Relaxed structures: TaNb2C3

Biaxial strain was applied to TaNb2C3 in the (100) plane. Positive strain is tensile. Indices refer to the conventional cell of the ordered crystal (Immm). On the cubic axes of the simpler crystal in which Nb and Ta aren't told apart, (100) is of the type {110}. The atoms and the rest of the lattice relaxed, so that the only stress is the imposed one.

TaNb2C3 (Immm), -1.2% biaxial strain in the (100) plane, relaxed in PBE (VASP):
{"group": "Immm", "cell": {"a": 3.194, "b": 4.427, "c": 9.396}, "sites": [["C", "2a", 0, 0, 0], ["C", "4i", 0, 0, 0.3354], ["Nb", "4j", 0, 0.5, 0.3319], ["Ta", "2d", 0, 0.5, 0]]}

TaNb2C3 (Immm), -2.4% biaxial strain in the (100) plane, relaxed in PBE (VASP):
{"group": "Immm", "cell": {"a": 3.22, "b": 4.373, "c": 9.282}, "sites": [["C", "2a", 0, 0, 0], ["C", "4i", 0, 0, 0.3353], ["Nb", "4j", 0, 0.5, 0.3319], ["Ta", "2d", 0, 0.5, 0]]}

TaNb2C3 (Immm), -3.6% biaxial strain in the (100) plane, relaxed in PBE (VASP):
{"group": "Immm", "cell": {"a": 3.247, "b": 4.319, "c": 9.168}, "sites": [["C", "2a", 0, 0, 0], ["C", "4i", 0, 0, 0.3353], ["Nb", "4j", 0, 0.5, 0.3321], ["Ta", "2d", 0, 0.5, 0]]}

TaNb2C3 (Immm), -3.6% biaxial strain in the (100) plane, other dimensions held, relaxed in PBE (VASP):
{"group": "Immm", "cell": {"a": 3.169, "b": 4.319, "c": 9.168}, "sites": [["C", "2a", 0, 0, 0], ["C", "4i", 0, 0, 0.335], ["Nb", "4j", 0, 0.5, 0.3321], ["Ta", "2d", 0, 0.5, 0]]}
